Trigonal DyYMn2O6 from first principles

The starting structure is Materials Project mp-1225181.

Method
VASP relaxed the atoms and the lattice in PBE+U, with PBE PAW potentials (O, Mn_pv, Y_sv, Dy_3), a 520 eV cutoff, Gaussian smearing of 0.05 eV, U = 3.9 eV on Mn d and 4×4×2 k-points along the computed cell's own vectors. r2SCAN was run once at that geometry, with no U, from the same starting spins. The spins are collinear and spin–orbit coupling is left out, so no moment has an orbital part. An atom's moment is the part within a sphere round it, so the atoms' moments needn't add up to the cell's. In a test, such moments on V to Ni lay typically 0.2 to 0.4 μB from measured ordered moments. In a test, a search of spin orders like the one below ended with antiparallel spins for three in four known antiferromagnets, and with parallel ones for seven in eight ferromagnets.

Computing times, on virtual CPUs of a shared Intel Xeon server
Method | k-points | Work | Runs | Total CPU time
PBE+U (VASP) | 4×4×2 | 1 cell of 30 atoms, relaxed | 5 | 4.4 h
r2SCAN (VASP) | 4×4×2 | 1 cell of 30 atoms, fixed geometry | 1 | 67 min
A total includes any relaxation, mostly from another method's geometry, and further runs for band edges, spin states, other properties or references, whose cells and meshes can differ.

The 4f electrons of Dy are frozen in the core, as in Dy³⁺, so no computed moment includes theirs. By Hund's rules the free ion has 10 μB, from spin and orbit together, and a crystal's field can lower that. In a metal, r2SCAN tends to overstate moments. The PBE+U formation energy is against the pure elements, each relaxed by the same method but with no U on Mn. It includes the fitted corrections of Wang et al. (2021) that the Materials Project uses: −0.687 eV for each O and −1.668 eV for each Mn. In a test on known compounds, such values lay typically 0.05 eV per atom from measured enthalpies, and over 0.18 in one case of ten. It doesn't show whether the crystal is stable against other compounds.

Results
Property | Method and value
Net spin moment of the 30-atom cell, without the 4f electrons of Dy | PBE+U gives 24.00 μB, r2SCAN gives 24.00 μB
Formation energy | PBE+U gives −3.067 eV/atom
Volume | PBE+U gives 12.88 Å³ per atom

In PBE+U the state given has parallel spins, and no gap or one of under 0.1 eV. Its spins started with sizes of 5 μB on Mn. The crystal was first relaxed from a start with parallel spins, and two other patterns of signs were then tried at that geometry. The first state is the one given. The nearest other had antiparallel spins that cancel, and lay 1 meV per atom of Mn above it. So small a difference leaves the true order open. The relaxation kept the symmetry of the atoms and their starting spins. Any distortions of under 0.02 Å were then averaged out.

Structure
The crystal is trigonal (P3). Its 30-atom cell in POSCAR format:
DyYMn2O6
1.0
6.2183 0 0
-3.1092 5.3852 0
0 0 11.5429
O Mn Y Dy
18 6 3 3
Direct
0.6665 0.9744 0.8349
0.0256 0.6921 0.8349
0.3079 0.3335 0.8349
0.6665 0.692 0.3349
0.308 0.9745 0.3349
0.0255 0.3335 0.3349
0.6668 0.6415 0.6638
0.3585 0.0252 0.6638
0.9748 0.3332 0.6638
0.6675 0.0261 0.1637
0.9739 0.6414 0.1637
0.3586 0.3325 0.1637
0.6667 0.3333 0.975
0.6667 0.3333 0.4752
0.3333 0.6667 0.5193
0 0 0.5192
0 0 0.0191
0.3333 0.6667 0.0198
0.6666 0.6672 0.4992
0.3328 0.9995 0.4992
0.0005 0.3334 0.4992
0.667 0.9999 0.9992
0.0001 0.6671 0.9992
0.3329 0.333 0.9992
0.3333 0.6667 0.7309
0 0 0.7311
0 0 0.2312
0.3333 0.6667 0.2303
0.6667 0.3333 0.7738
0.6667 0.3333 0.274

Spin moments in μB, without the 4f electrons of Dy, in the same order of atoms:
PBE+U: −0.02 −0.02 −0.02 −0.02 −0.02 −0.02 −0.03 −0.03 −0.03 −0.03 −0.03 −0.03 −0.02 −0.02 −0.03 −0.03 −0.03 −0.03 3.92 3.92 3.92 3.93 3.93 3.93 0.02 0.02 0.02 0.03 0.02 0.02
r2SCAN: 0.01 0.01 0.01 0.01 0.01 0.01 0.00 0.00 0.00 0.00 0.00 0.00 0.04 0.03 0.03 0.03 0.03 0.03 3.78 3.78 3.78 3.78 3.78 3.78 0.03 0.03 0.03 0.03 0.03 0.03

Experiment
The measured ordered moment of Mn is 3.7 μB at 2 K (Helton et al., 2011; on samples of about this composition whose sites are disordered; it includes the orbital moment). The measured magnetic order is ferrimagnetic at 2 K (Helton et al., 2011; on samples of about this composition whose sites are disordered). The measured ordered moment of Dy is 3.1 μB at 2 K (Helton et al., 2011; on samples of about this composition whose sites are disordered; it includes the orbital moment). The measured saturation moment per atom is 0.1 μB at 2 K (quoted by Helton et al., 2011; on samples of about this composition whose sites are disordered; it includes the orbital moment).